Trigonal NbSn4S6Se4 from first principles

The starting structure is that of SnS2 (P-3m1), with 2/5 of the S replaced by Se and 1/5 of the Sn replaced by Nb in one ordered arrangement.

The geometry is from r2SCAN+D3(BJ) (our DFT code, 500 eV cutoff) under symmetry constraints. Values from the hybrid HSE06+D3(BJ) (our DFT code) and rVV10 (our DFT code) follow a separate relaxation.

Computing times, on virtual CPUs of a shared Intel Xeon server
Method | k-points | One run
r2SCAN+D3(BJ) (our DFT code) | 10×10×1 | 2.6 min on 1 CPU
r2SCAN+D3(BJ) (VASP) | 10×10×1 | not given
rVV10 (our DFT code) | 10×10×1 | 1.7 min on 1 CPU
rMS-RPBEl (VASP) | 10×10×1 | not given
r2SCAN (VASP) | 10×10×1 | not given
HSE06+D3(BJ) (our DFT code) | 10×10×1 | 1.7 min on 8 CPUs
One run is the wall time to compute the 15-atom cell from scratch, at fixed geometry with those k-points, plus any analysis of its bands, orbitals and charges, which differs between methods.

The formation energy's elemental references include the S8 molecule. HSE06+D3(BJ) (our DFT code): In tests on layered crystals, this functional made a layer's own lattice about 1% too small, and put the layers about 3% too close. HSE06+D3(BJ) tends to make a metal's bands too wide and its moments too large, so a GGA is often nearer to measurement. The density of states is a broadened average over interpolated bands, and can be 20% or more from the value at the Fermi level itself. The k-mesh alone can make changes of about 3% in the density of states, so its trend here is hardly resolved.

Property | Method and value
Formation energy (eV/atom) | r2SCAN+D3(BJ) gives −0.622, HSE06+D3(BJ) gives −0.620, rVV10 gives −0.497
Volume per atom (Å³) | r2SCAN+D3(BJ) gives 23.49, HSE06+D3(BJ) gives 22.02, rVV10 gives 24.18
Density of states within 0.4 eV of E_F (states/eV per atom) | r2SCAN+D3(BJ) gives 0.17, HSE06+D3(BJ) gives 0.12, rVV10 gives 0.23

It has no band gap in r2SCAN+D3(BJ), and the states at the Fermi level are mainly Nb d. It has none in HSE06+D3(BJ) either.

At 0 K, rVV10 finds it unstable, with imaginary vibration at the zone centre (down to 62i cm⁻¹).

The crystal is trigonal (P3m1). Its primitive cell in POSCAR format:
NbSn4S6Se4
1.0
1.834 3.1766 0
1.834 -3.1766 0
0 0 -30.2347
S Se Nb Sn
6 4 1 4
Direct
0.3333 0.6667 0.2549
0.6667 0.3333 0.3497
0.3333 0.6667 0.4463
0.6667 0.3333 0.5461
0.3333 0.6667 0.6426
0.3333 0.6667 0.8474
0.3333 0.6667 0.0571
0.6667 0.3333 0.157
0.6667 0.3333 0.7454
0.6667 0.3333 0.9497
0 0 0.2095
0 0 0.0033
0 0 0.398
0 0 0.5942
0 0 0.7989